Computed properties of GaGeSb (P-3m1)

The starting structure is a calculated one from the Alexandria database (agm002066042).

Structure relaxed by r2SCAN in our DFT code. Relaxed separately: the hybrid HSE06 (our DFT code) and PBEsol (our DFT code).

Computing times, on virtual CPUs of a shared AMD EPYC server
Method | k-points | One run
r2SCAN (our DFT code) | 11×11×4 | 56 s on 1 CPU
r2SCAN (VASP) | 11×11×4 | not given
PBEsol (our DFT code) | 11×11×4 | 42 s on 1 CPU
r2SCAN+SOC (our DFT code) | 11×11×4 | 56 s on 2 CPUs
HSE06 (our DFT code) | 9×9×3 | 45 s on 6 CPUs
HSE12s+SOC (our DFT code) | 9×9×3 | 2 min on 16 CPUs
One run is the wall time to compute the 6-atom cell from scratch, at fixed geometry with those k-points, plus any analysis of its bands, orbitals and charges, which differs between methods.

The hardness isn't simulated, but is estimated as 0.151 times the shear modulus, by Teter's empirical rule. In tests on known covalent crystals, that was typically within 20% of the measured hardness, and at times 50% off. It leaves out the hardening of real samples by alloying, dopants and other defects. HSE06 tends to make a metal's bands too wide and its moments too large, so a GGA is often nearer to measurement. The density of states is a broadened average over interpolated bands, and can be 20% or more from the value at the Fermi level itself.

The crystal is trigonal (P-3m1). Its primitive cell in POSCAR format:
GaGeSb
1.0
4.2357 0 0
-2.1179 3.6682 0
0 0 10.4244
Ga Ge Sb
2 2 2
Direct
0 0 0.1177
0 0 0.8823
0.3333 0.6667 0.4647
0.6667 0.3333 0.5353
0.3333 0.6667 0.2106
0.6667 0.3333 0.7894

Formation energy (eV/atom): r2SCAN gives −0.073, HSE06 gives −0.079, PBEsol gives −0.011
Volume per atom (Å³): r2SCAN gives 27.00, HSE06 gives 27.10, PBEsol gives 26.78
Bulk modulus (GPa): HSE06 gives 56, PBEsol gives 54
Vickers hardness estimate (GPa): HSE06 gives 5.6, PBEsol gives 4.7
Density of states at E_F (states/eV per atom): r2SCAN gives 0.05, HSE06 gives 0.04, PBEsol gives 0.08
Shear modulus (GPa): HSE06 gives 37, PBEsol gives 31

It has no band gap in r2SCAN, and the states at the Fermi level are mainly Sb p and Ge p. It has none in HSE06 or HSE12s+SOC either.

At 0 K, PBEsol finds no imaginary vibration in a supercell of 192 atoms.